Magnetic moments of SmYCo17 (R3m)

The starting structure is Materials Project mp-1219047.

Method
VASP relaxed the atoms and the lattice in PBE, with PBE PAW potentials (Co, Y_sv, Sm_3), a 520 eV cutoff, Gaussian smearing of 0.1 eV and 4×4×4 k-points along the computed cell's own vectors. The spins are collinear and spin–orbit coupling is left out, so no moment has an orbital part. An atom's moment is the part within a sphere round it, so the atoms' moments needn't add up to the cell's. In a test, such moments on V to Ni lay typically 0.2 to 0.4 μB from measured ordered moments.

Computing times, on virtual CPUs of a shared server
Method | k-points | Work | Runs | Total CPU time
PBE (VASP) | 4×4×4 | 1 cell of 19 atoms, relaxed | 2 | 34 min
A total includes any relaxation, mostly from another method's geometry, and further runs for band edges, spin states, other properties or references, whose cells and meshes can differ.

The 4f electrons of Sm are frozen in the core, as in Sm³⁺, so no computed moment includes theirs. By Hund's rules the free ion has 0.71 μB, from spin and orbit together, and a crystal's field can lower that. The PBE formation energy is against the pure elements, each relaxed by the same method, and has no fitted corrections. In a test on known compounds, such values lay typically 0.05 eV per atom from measured enthalpies, and over 0.18 in one case of ten. It doesn't show whether the crystal is stable against other compounds.

Structure
The crystal is trigonal, R3m (No. 160, hexagonal axes), with a = 8.316 Å, c = 12.102 Å. These and the sites are of the conventional cell, and the computed one has 19 atoms.

Element | Site | Position | Spin moment in PBE, without the 4f electrons of Sm (μB)
Co | 9b | 0.5016, 0.0032, 0.1530 | 1.51
Co | 9b | 0.1648, 0.3295, 0.1797 | 1.51
Co | 18c | 0.0004, 0.2876, 0.0002 | 1.55
Co | 9b | 0.3326, 0.1663, 0.1671 | 1.56
Co | 3a | 0, 0, 0.0966 | 1.65
Co | 3a | 0, 0, 0.9040 | 1.65
Y | 3a | 0, 0, 0.3439 | −0.33
Sm | 3a | 0, 0, 0.6551 | −0.25

Results
Net spin moment of the 19-atom cell, without the 4f electrons of Sm: PBE gives 25.06 μB
Formation energy: PBE gives −0.085 eV/atom
Volume: PBE gives 12.72 Å³ per atom

In PBE the state given has parallel spins, and no gap or one of under 0.1 eV. Its spins started with sizes of 2.5 μB on Co. The crystal was relaxed from a start with parallel spins. No other order was tried, so the true one is left open. The relaxation kept the symmetry of the atoms and their starting spins. Any distortions of under 0.02 Å were then averaged out.